Crystal record: RuCuZn2 (Pm-3m)

This crystal was built from RuCuZn2 (P4/mmm) by relaxing it anew from a structure of space group Fm-3m, then rearranging the Cu and Ru atoms into a pattern of space group Pm-3m.

VASP relaxed the cell in r2SCAN, with PBE PAW potentials (Cu, Zn, Ru_pv), a 500 eV cutoff, Gaussian smearing of 0.1 eV. A copy was also relaxed with PBEsol (VASP) and the machine-learned potential MACE-MPA-0.

Computing times, on virtual CPUs of a shared Intel Xeon server
Method | k-points | One run
r2SCAN (VASP) | 5×5×5 | not given
r2SCAN (GPAW) | 5×5×5 | 22 min on 8 CPUs
PBEsol (VASP) | 5×5×5 | not given
rMS-RPBEl (VASP) | 5×5×5 | not given
MACE-MPA-0 | n/a | under 1 s on 1 CPU
PBEsol+DMFT (w2dynamics) | 6×6×6 | not given
One run is the wall time to compute the 16-atom cell from scratch, at fixed geometry with those k-points, plus any analysis of its bands, orbitals and charges, which differs between methods. DMFT's k-points and times are for primitive cells, which can have fewer atoms, and one run covers its bands and all the iterations of its loop.

r2SCAN tends to overstate a metal's moments. The spins were started parallel, and another order may lie lower.

The crystal is cubic (Pm-3m). Its primitive cell in extended XYZ format, in Å:
16
Lattice="0 0 5.9266 5.9266 0 0 0 5.9266 0" pbc="T T T"
Cu 2.963 2.963 2.963
Cu 0 0 2.963
Cu 2.963 0 0
Cu 2.963 0 2.963
Ru 0 2.963 0
Ru 0 0 0
Ru 2.963 2.963 0
Ru 0 2.963 2.963
Zn 1.507 1.457 1.507
Zn 4.42 4.47 1.507
Zn 1.507 4.47 4.42
Zn 4.42 1.457 4.42
Zn 4.42 4.47 4.42
Zn 1.507 1.457 4.42
Zn 4.42 1.457 1.507
Zn 1.507 4.47 1.507

At 0 K, MACE-MPA-0 finds it unstable, with imaginary vibration at the zone centre (down to 75i cm⁻¹). In r2SCAN another ordering, of space group P42/mmc, lies 32 meV/atom lower.

Property | Method and value
Formation energy (eV/atom) | r2SCAN gives −0.019, PBEsol gives 0.015, MACE-MPA-0 gives −0.014
Spin moment per atom (μB) | r2SCAN gives 0.15, PBEsol gives 0.04
Volume per atom (Å³) | r2SCAN gives 13.01, PBEsol gives 12.82, MACE-MPA-0 gives 13.33
Bulk modulus (GPa) | MACE-MPA-0 gives 134

It has no band gap in r2SCAN, and the states at the Fermi level are mainly Ru d. Dynamical mean-field theory (PBEsol+DMFT in w2dynamics; U = 4.7 eV and J = 0.62 eV on Ru d) describes the paramagnet at 600 K. Such results depend on U and J. The paramagnet is a Fermi liquid. It has a mass enhancement of 1.3 and no large unscreened d moment.